Relaxed structures: MgZnCo4S8

Biaxial strain was applied to MgZnCo4S8 in the (111) plane. Positive strain is tensile. The atoms and the rest of the lattice relaxed, so that the only stress is the imposed one.

MgZnCo4S8 (F-43m), relaxed in HSE06 (VASP):
{"group": "F-43m", "cell": {"a": 9.661}, "sites": [["Co", "16e", 0.1254, 0.1254, 0.6254], ["Mg", "4a", 0, 0, 0], ["S", "16e", 0.1099, 0.1099, 0.3901], ["S", "16e", 0.1424, 0.1424, 0.8576], ["Zn", "4c", 0.25, 0.25, 0.25]]}

MgZnCo4S8 (F-43m), relaxed in PBEsol (GPAW):
{"group": "F-43m", "cell": {"a": 9.59}, "sites": [["Co", "16e", 0.1254, 0.1254, 0.3746], ["Mg", "4a", 0, 0, 0], ["S", "16e", 0.109, 0.109, 0.609], ["S", "16e", 0.1437, 0.1437, 0.1437], ["Zn", "4d", 0.25, 0.25, 0.75]]}

MgZnCo4S8 (F-43m), -1% biaxial strain in the (111) plane, relaxed in HSE06 (VASP):
{"group": "R3m", "cell": {"a": 6.763, "c": 16.844}, "sites": [["Co", "3a", 0, 0, 0.6255], ["Co", "9b", 0.167, 0.3341, 0.4582], ["Mg", "3a", 0, 0, 0.9983], ["S", "3a", 0, 0, 0.3901], ["S", "3a", 0, 0, 0.8574], ["S", "9b", 0.0454, 0.5227, 0.3808], ["S", "9b", 0.1866, 0.3733, 0.2035], ["Zn", "3a", 0, 0, 0.251]]}

MgZnCo4S8 (F-43m), -1% biaxial strain in the (111) plane, relaxed in PBEsol (GPAW):
{"group": "R3m", "cell": {"a": 6.713, "c": 16.745}, "sites": [["Co", "3a", 0, 0, 0.3745], ["Co", "9b", 0.0007, 0.5004, 0.8751], ["Mg", "3a", 0, 0, 0.0021], ["S", "3a", 0, 0, 0.144], ["S", "3a", 0, 0, 0.609], ["S", "9b", 0.0422, 0.5211, 0.13], ["S", "9b", 0.1911, 0.3821, 0.9521], ["Zn", "3a", 0, 0, 0.7487]]}

MgZnCo4S8 (F-43m), -1% biaxial strain in the (111) plane, relaxed in r2SCAN (VASP):
{"group": "R3m", "cell": {"a": 6.765, "c": 16.857}, "sites": [["Co", "3a", 0, 0, 0.3744], ["Co", "9b", 0.0009, 0.5004, 0.8751], ["Mg", "3a", 0, 0, 0.0019], ["S", "3a", 0, 0, 0.1426], ["S", "3a", 0, 0, 0.6101], ["S", "9b", 0.0391, 0.5195, 0.1297], ["S", "9b", 0.1892, 0.3784, 0.9526], ["Zn", "3a", 0, 0, 0.749]]}

MgZnCo4S8 (F-43m), -2% biaxial strain in the (111) plane, relaxed in HSE06 (VASP):
{"group": "R3m", "cell": {"a": 6.694, "c": 16.961}, "sites": [["Co", "3a", 0, 0, 0.3744], ["Co", "9b", 0.0005, 0.5003, 0.8751], ["Mg", "3a", 0, 0, 0.0035], ["S", "3a", 0, 0, 0.1428], ["S", "3a", 0, 0, 0.6099], ["S", "9b", 0.0395, 0.5197, 0.1296], ["S", "9b", 0.1889, 0.3777, 0.9525], ["Zn", "3a", 0, 0, 0.7478]]}

MgZnCo4S8 (F-43m), -2% biaxial strain in the (111) plane, relaxed in PBEsol (GPAW):
{"group": "R3m", "cell": {"a": 6.645, "c": 16.885}, "sites": [["Co", "3a", 0, 0, 0.6257], ["Co", "9b", 0.1669, 0.3338, 0.4582], ["Mg", "3a", 0, 0, 0.9958], ["S", "3a", 0, 0, 0.391], ["S", "3a", 0, 0, 0.8557], ["S", "9b", 0.0476, 0.5238, 0.3812], ["S", "9b", 0.1875, 0.375, 0.2036], ["Zn", "3a", 0, 0, 0.2527]]}

MgZnCo4S8 (F-43m), -2% biaxial strain in the (111) plane, relaxed in r2SCAN (VASP):
{"group": "R3m", "cell": {"a": 6.697, "c": 16.98}, "sites": [["Co", "3a", 0, 0, 0.3744], ["Co", "9b", 0.0007, 0.5003, 0.8751], ["Mg", "3a", 0, 0, 0.0037], ["S", "3a", 0, 0, 0.1429], ["S", "3a", 0, 0, 0.61], ["S", "9b", 0.0385, 0.5193, 0.1295], ["S", "9b", 0.1887, 0.3774, 0.9526], ["Zn", "3a", 0, 0, 0.7475]]}

MgZnCo4S8 (F-43m), -3% biaxial strain in the (111) plane, relaxed in HSE06 (VASP):
{"group": "R3m", "cell": {"a": 6.626, "c": 17.081}, "sites": [["Co", "3a", 0, 0, 0.3743], ["Co", "9b", 0.0003, 0.5002, 0.8751], ["Mg", "3a", 0, 0, 0.0053], ["S", "3a", 0, 0, 0.1431], ["S", "3a", 0, 0, 0.6099], ["S", "9b", 0.039, 0.5195, 0.1294], ["S", "9b", 0.1883, 0.3767, 0.9525], ["Zn", "3a", 0, 0, 0.7465]]}

MgZnCo4S8 (F-43m), -3% biaxial strain in the (111) plane, relaxed in PBEsol (GPAW):
{"group": "R3m", "cell": {"a": 6.578, "c": 17.03}, "sites": [["Co", "3a", 0, 0, 0.6258], ["Co", "9b", 0.1668, 0.3336, 0.4582], ["Mg", "3a", 0, 0, 0.9937], ["S", "3a", 0, 0, 0.391], ["S", "3a", 0, 0, 0.8555], ["S", "9b", 0.0464, 0.5232, 0.3812], ["S", "9b", 0.1872, 0.3744, 0.2039], ["Zn", "3a", 0, 0, 0.2541]]}

MgZnCo4S8 (F-43m), -3% biaxial strain in the (111) plane, relaxed in r2SCAN (VASP):
{"group": "R3m", "cell": {"a": 6.629, "c": 17.106}, "sites": [["Co", "3a", 0, 0, 0.3742], ["Co", "9b", 0.0004, 0.5002, 0.8751], ["Mg", "3a", 0, 0, 0.0057], ["S", "3a", 0, 0, 0.1432], ["S", "3a", 0, 0, 0.61], ["S", "9b", 0.0381, 0.519, 0.1292], ["S", "9b", 0.1881, 0.3763, 0.9525], ["Zn", "3a", 0, 0, 0.7463]]}

MgZnCo4S8 (F-43m), -3% biaxial strain in the (111) plane, other dimensions held, relaxed in HSE06 (VASP):
{"group": "R3m", "cell": {"a": 6.626, "c": 16.733}, "sites": [["Co", "3a", 0, 0, 0.3745], ["Co", "9b", 0.0003, 0.5002, 0.8751], ["Mg", "3a", 0, 0, 0.0033], ["S", "3a", 0, 0, 0.1424], ["S", "3a", 0, 0, 0.6103], ["S", "9b", 0.0385, 0.5192, 0.1295], ["S", "9b", 0.1884, 0.3767, 0.9526], ["Zn", "3a", 0, 0, 0.7478]]}

MgZnCo4S8 (F-43m), -3% biaxial strain in the (111) plane, other dimensions held, relaxed in PBEsol (GPAW):
{"group": "R3m", "cell": {"a": 6.578, "c": 16.61}, "sites": [["Co", "3a", 0, 0, 0.6255], ["Co", "9b", 0.1668, 0.3336, 0.4583], ["Mg", "3a", 0, 0, 0.9963], ["S", "3a", 0, 0, 0.3903], ["S", "3a", 0, 0, 0.8564], ["S", "9b", 0.0463, 0.5231, 0.381], ["S", "9b", 0.1868, 0.3736, 0.2037], ["Zn", "3a", 0, 0, 0.2524]]}

MgZnCo4S8 (F-43m), -3% biaxial strain in the (111) plane, other dimensions held, relaxed in r2SCAN (VASP):
{"group": "R3m", "cell": {"a": 6.629, "c": 16.739}, "sites": [["Co", "3a", 0, 0, 0.3745], ["Co", "9b", 0.0004, 0.5002, 0.8751], ["Mg", "3a", 0, 0, 0.0034], ["S", "3a", 0, 0, 0.1424], ["S", "3a", 0, 0, 0.6106], ["S", "9b", 0.0376, 0.5188, 0.1294], ["S", "9b", 0.1882, 0.3764, 0.9527], ["Zn", "3a", 0, 0, 0.7478]]}
